Relaxed structures: Ca4Co

In Ca4Co, a fraction x of the Co atoms was replaced by Pt. Every composition used one cell of 10 atoms with 2 of these sites, and the atoms and the lattice relaxed.

Ca4Co (Pm-3m), relaxed in r2SCAN+rVV10 (our DFT code):
{"group": "Pm-3m", "cell": {"a": 5.51}, "sites": [["Ca", "1a", 0, 0, 0], ["Ca", "3c", 0, 0.5, 0.5], ["Co", "1b", 0.5, 0.5, 0.5]]}

Ca4Co (Pm-3m), relaxed in r2SCAN-L (VASP):
{"group": "Pm-3m", "cell": {"a": 5.499}, "sites": [["Ca", "1a", 0, 0, 0], ["Ca", "3c", 0, 0.5, 0.5], ["Co", "1b", 0.5, 0.5, 0.5]]}

Ca8CoPt (Fm-3m), relaxed in PBEsol (our DFT code):
{"group": "Fm-3m", "cell": {"a": 11.024}, "sites": [["Ca", "8c", 0.25, 0.25, 0.25], ["Ca", "24e", 0, 0, 0.2546], ["Co", "4b", 0, 0, 0.5], ["Pt", "4a", 0, 0, 0]]}

Ca8CoPt (Fm-3m), relaxed in LDA (VASP):
{"group": "Fm-3m", "cell": {"a": 10.84}, "sites": [["Ca", "8c", 0.25, 0.25, 0.25], ["Ca", "24e", 0, 0, 0.2553], ["Co", "4b", 0, 0, 0.5], ["Pt", "4a", 0, 0, 0]]}

Ca8CoPt (Fm-3m), relaxed in r2SCAN+rVV10 (our DFT code):
{"group": "Fm-3m", "cell": {"a": 11.136}, "sites": [["Ca", "8c", 0.25, 0.25, 0.25], ["Ca", "24e", 0, 0, 0.2539], ["Co", "4b", 0, 0, 0.5], ["Pt", "4a", 0, 0, 0]]}

Ca8CoPt (Fm-3m), relaxed in r2SCAN-L (VASP):
{"group": "Fm-3m", "cell": {"a": 11.132}, "sites": [["Ca", "8c", 0.25, 0.25, 0.25], ["Ca", "24e", 0, 0, 0.2545], ["Co", "4b", 0, 0, 0.5], ["Pt", "4a", 0, 0, 0]]}

Ca8CoPt (Fm-3m), relaxed in HSE06 (our DFT code):
{"group": "Fm-3m", "cell": {"a": 11.222}, "sites": [["Ca", "8c", 0.25, 0.25, 0.25], ["Ca", "24e", 0, 0, 0.2549], ["Co", "4b", 0, 0, 0.5], ["Pt", "4a", 0, 0, 0]]}
